Relaxed structures: HfPdZn4

In HfPdZn4, one Zn atom in 24 was replaced by Li or Cd. All runs used one cell of 36 atoms, in which the atoms and the lattice relaxed.

HfPdZn4 (P6/mmm), relaxed in HISS:
{"group": "P6/mmm", "cell": {"a": 4.314, "c": 5.74}, "sites": [["Hf", "1a", 0, 0, 0], ["Pd", "1b", 0, 0, 0.5], ["Zn", "4h", "1/3", "2/3", 0.2643]]}

HfPdZn4 (P6/mmm), relaxed in HSE06:
{"group": "P6/mmm", "cell": {"a": 4.331, "c": 5.751}, "sites": [["Hf", "1a", 0, 0, 0], ["Pd", "1b", 0, 0, 0.5], ["Zn", "4h", "1/3", "2/3", 0.2638]]}

Li substituting for Zn in HfPdZn4 (P6/mmm), 1 in 24, relaxed in r2SCAN:
{"group": "P31m", "cell": {"a": 7.42, "c": 11.438}, "sites": [["Hf", "3c", 0, 0.6614, 0.4981], ["Hf", "3c", 0, 0.6699, 0.999], ["Li", "1a", 0, 0, 0.1633], ["Pd", "3c", 0, 0.6617, 0.2469], ["Pd", "3c", 0, 0.6673, 0.7489], ["Zn", "1a", 0, 0, 0.3852], ["Zn", "1a", 0, 0, 0.6311], ["Zn", "1a", 0, 0, 0.8689], ["Zn", "2b", "1/3", "2/3", 0.1321], ["Zn", "2b", "1/3", "2/3", 0.3676], ["Zn", "2b", "1/3", "2/3", 0.632], ["Zn", "2b", "1/3", "2/3", 0.8687], ["Zn", "3c", 0, 0.329, 0.1284], ["Zn", "3c", 0, 0.3292, 0.3618], ["Zn", "3c", 0, 0.3321, 0.6319], ["Zn", "3c", 0, 0.3337, 0.8685]]}

Li substituting for Zn in HfPdZn4 (P6/mmm), 1 in 24, relaxed in PBEsol:
{"group": "P31m", "cell": {"a": 7.387, "c": 11.342}, "sites": [["Hf", "3c", 0, 0.6623, 0.4982], ["Hf", "3c", 0, 0.6688, 0.9991], ["Li", "1a", 0, 0, 0.1615], ["Pd", "3c", 0, 0.6617, 0.2472], ["Pd", "3c", 0, 0.6673, 0.7489], ["Zn", "1a", 0, 0, 0.3841], ["Zn", "1a", 0, 0, 0.6315], ["Zn", "1a", 0, 0, 0.8701], ["Zn", "2b", "1/3", "2/3", 0.1323], ["Zn", "2b", "1/3", "2/3", 0.3683], ["Zn", "2b", "1/3", "2/3", 0.6313], ["Zn", "2b", "1/3", "2/3", 0.8682], ["Zn", "3c", 0, 0.3282, 0.1281], ["Zn", "3c", 0, 0.3296, 0.3619], ["Zn", "3c", 0, 0.3324, 0.6319], ["Zn", "3c", 0, 0.3333, 0.8689]]}

Li substituting for Zn in HfPdZn4 (P6/mmm), 1 in 24, relaxed in HISS:
{"group": "P31m", "cell": {"a": 7.489, "c": 11.412}, "sites": [["Hf", "3c", 0, 0.6635, 0.4981], ["Hf", "3c", 0, 0.6686, 0.9989], ["Li", "1a", 0, 0, 0.1576], ["Pd", "3c", 0, 0.6629, 0.2472], ["Pd", "3c", 0, 0.6671, 0.7488], ["Zn", "1a", 0, 0, 0.3796], ["Zn", "1a", 0, 0, 0.6323], ["Zn", "1a", 0, 0, 0.8709], ["Zn", "2b", "1/3", "2/3", 0.1326], ["Zn", "2b", "1/3", "2/3", 0.3684], ["Zn", "2b", "1/3", "2/3", 0.6317], ["Zn", "2b", "1/3", "2/3", 0.8685], ["Zn", "3c", 0, 0.3288, 0.1294], ["Zn", "3c", 0, 0.3308, 0.3635], ["Zn", "3c", 0, 0.3326, 0.6315], ["Zn", "3c", 0, 0.3332, 0.8683]]}

Li substituting for Zn in HfPdZn4 (P6/mmm), 1 in 24, relaxed in HSE06:
{"group": "P31m", "cell": {"a": 7.517, "c": 11.436}, "sites": [["Hf", "3c", 0, 0.6641, 0.4981], ["Hf", "3c", 0, 0.6678, 0.999], ["Li", "1a", 0, 0, 0.1566], ["Pd", "3c", 0, 0.6628, 0.2472], ["Pd", "3c", 0, 0.667, 0.7489], ["Zn", "1a", 0, 0, 0.3791], ["Zn", "1a", 0, 0, 0.6333], ["Zn", "1a", 0, 0, 0.8727], ["Zn", "2b", "1/3", "2/3", 0.1327], ["Zn", "2b", "1/3", "2/3", 0.3689], ["Zn", "2b", "1/3", "2/3", 0.6312], ["Zn", "2b", "1/3", "2/3", 0.8685], ["Zn", "3c", 0, 0.3277, 0.1289], ["Zn", "3c", 0, 0.331, 0.3634], ["Zn", "3c", 0, 0.3328, 0.6311], ["Zn", "3c", 0, 0.3329, 0.8684]]}

Cd substituting for Zn in HfPdZn4 (P6/mmm), 1 in 24, relaxed in r2SCAN:
{"group": "P31m", "cell": {"a": 7.45, "c": 11.499}, "sites": [["Cd", "1a", 0, 0, 0.1507], ["Hf", "3c", 0, 0.6611, 0.5002], ["Hf", "3c", 0, 0.6677, 0.9976], ["Pd", "3c", 0, 0.6541, 0.2522], ["Pd", "3c", 0, 0.6676, 0.7487], ["Zn", "1a", 0, 0, 0.3898], ["Zn", "1a", 0, 0, 0.6309], ["Zn", "1a", 0, 0, 0.8643], ["Zn", "2b", "1/3", "2/3", 0.1323], ["Zn", "2b", "1/3", "2/3", 0.3692], ["Zn", "2b", "1/3", "2/3", 0.631], ["Zn", "2b", "1/3", "2/3", 0.866], ["Zn", "3c", 0, 0.329, 0.364], ["Zn", "3c", 0, 0.3321, 0.6329], ["Zn", "3c", 0, 0.334, 0.8683], ["Zn", "3c", 0, 0.3433, 0.1252]]}

Cd substituting for Zn in HfPdZn4 (P6/mmm), 1 in 24, relaxed in PBEsol:
{"group": "P31m", "cell": {"a": 7.417, "c": 11.4}, "sites": [["Cd", "1a", 0, 0, 0.1485], ["Hf", "3c", 0, 0.6619, 0.5003], ["Hf", "3c", 0, 0.6669, 0.9978], ["Pd", "3c", 0, 0.655, 0.2522], ["Pd", "3c", 0, 0.6675, 0.7488], ["Zn", "1a", 0, 0, 0.3884], ["Zn", "1a", 0, 0, 0.631], ["Zn", "1a", 0, 0, 0.8651], ["Zn", "2b", "1/3", "2/3", 0.1327], ["Zn", "2b", "1/3", "2/3", 0.3697], ["Zn", "2b", "1/3", "2/3", 0.6304], ["Zn", "2b", "1/3", "2/3", 0.8658], ["Zn", "3c", 0, 0.3295, 0.3642], ["Zn", "3c", 0, 0.3323, 0.6327], ["Zn", "3c", 0, 0.3338, 0.8686], ["Zn", "3c", 0, 0.3429, 0.1254]]}

Cd substituting for Zn in HfPdZn4 (P6/mmm), 1 in 24, relaxed in HISS:
{"group": "P31m", "cell": {"a": 7.511, "c": 11.5}, "sites": [["Cd", "1a", 0, 0, 0.1501], ["Hf", "3c", 0, 0.6615, 0.5002], ["Hf", "3c", 0, 0.6677, 0.9978], ["Pd", "3c", 0, 0.6548, 0.2521], ["Pd", "3c", 0, 0.6679, 0.7488], ["Zn", "1a", 0, 0, 0.3887], ["Zn", "1a", 0, 0, 0.6311], ["Zn", "1a", 0, 0, 0.8647], ["Zn", "2b", "1/3", "2/3", 0.1324], ["Zn", "2b", "1/3", "2/3", 0.3692], ["Zn", "2b", "1/3", "2/3", 0.6308], ["Zn", "2b", "1/3", "2/3", 0.8662], ["Zn", "3c", 0, 0.3294, 0.3638], ["Zn", "3c", 0, 0.3321, 0.6328], ["Zn", "3c", 0, 0.3342, 0.8684], ["Zn", "3c", 0, 0.343, 0.1256]]}

Cd substituting for Zn in HfPdZn4 (P6/mmm), 1 in 24, relaxed in HSE06:
{"group": "P31m", "cell": {"a": 7.541, "c": 11.519}, "sites": [["Cd", "1a", 0, 0, 0.1493], ["Hf", "3c", 0, 0.6617, 0.5002], ["Hf", "3c", 0, 0.6675, 0.9978], ["Pd", "3c", 0, 0.6548, 0.2521], ["Pd", "3c", 0, 0.6679, 0.7488], ["Zn", "1a", 0, 0, 0.3887], ["Zn", "1a", 0, 0, 0.6315], ["Zn", "1a", 0, 0, 0.8656], ["Zn", "2b", "1/3", "2/3", 0.1321], ["Zn", "2b", "1/3", "2/3", 0.3694], ["Zn", "2b", "1/3", "2/3", 0.6306], ["Zn", "2b", "1/3", "2/3", 0.8665], ["Zn", "3c", 0, 0.3295, 0.3641], ["Zn", "3c", 0, 0.3322, 0.6323], ["Zn", "3c", 0, 0.3341, 0.8684], ["Zn", "3c", 0, 0.3429, 0.1254]]}
